LaMnCuP2 (F222)

LaMnCuP2 was modelled from LaMnRuP2 (I-4m2) by rearranging the Mn and Ru atoms into a pattern of space group F222, then replacing Ru by Cu.

Method
We optimised the atoms and lattice with plane-wave PBEsol in VASP, keeping the symmetry. We then ran r2SCAN (VASP) on the result. For comparison we relaxed it with the machine-learned potential MACE-MPA-0.

Computing times, on virtual CPUs of a shared Intel Xeon server
Method | k-points | One run
PBEsol (VASP) | 6×6×6 | 5 min on 16 CPUs
r2SCAN (VASP) | 6×6×6 | 20 min on 16 CPUs
MACE-MPA-0 | n/a | under 1 s on 1 CPU
One run is the wall time to compute the 15-atom cell from scratch, at fixed geometry with those k-points, plus any analysis of its bands, orbitals and charges, which differs between methods.

The formation energy's elemental references include antiferromagnetic fcc Mn and orthorhombic P. The spins were started parallel, and another order may lie lower.

Structure
The crystal is orthorhombic (F222). Its primitive cell in POSCAR format:
LaMnCuP2
1.0
-3.846 -3.846 0
-1.923 -1.923 5.5593
-7.6075 3.7615 0
P Mn Cu La
6 3 3 3
Direct
0.9706 0.7254 0.3333
0.2912 0.7267 0.667
0.6488 0.7267 0.9997
0.3515 0.2733 0.9997
0.696 0.2746 0.3333
0.0418 0.2733 0.667
0.9179 0.5 0.1642
0.2488 0.5 0.5025
0.0833 0.5 0.8333
0.5833 0.5 0.8333
0.4164 0.5 0.1671
0.7502 0.5 0.4995
0.0005 0 0.9989
0.3333 0 0.3333
0.6661 0 0.6678

Properties
Property | Method and value
Formation energy (eV/atom) | PBEsol gives −0.855, MACE-MPA-0 gives −0.831
Spin moment per atom (μB) | PBEsol gives 0.34, r2SCAN gives 0.63
Volume per atom (Å³) | PBEsol gives 16.21, MACE-MPA-0 gives 16.67
Bulk modulus (GPa) | MACE-MPA-0 gives 81

It has no band gap in PBEsol.

Stability
At 0 K, MACE-MPA-0 finds no imaginary vibration in a supercell of 60 atoms.